Relaxed structures: Zr2Ti2VN5

Shear strain was applied to Zr2Ti2VN5 between [11-20] and [0001]. The strain is the decrease of the right angle between them, in hundredths of a radian. Only the atoms relaxed in the strained cells.

Zr2Ti2VN5 (R3m), +3% shear strain between [11-20] and [0001], relaxed in PBEsol (VASP):
10
Lattice="1.5327 0.023 2.6547 1.5327 0.023 -2.6547 -1.346 12.4247 0.8849" pbc="T T T"
Zr 1.567 2.608 -0.885
N 0.049 3.965 0
Ti 0.111 7.53 0.001
N 0.176 10.93 -0.001
N 1.55 1.221 0.885
Ti 1.601 5.145 0.885
N 1.664 8.706 0.885
Zr 1.722 12.31 0.884
N 0.091 6.335 1.77
V 0.157 9.83 1.769
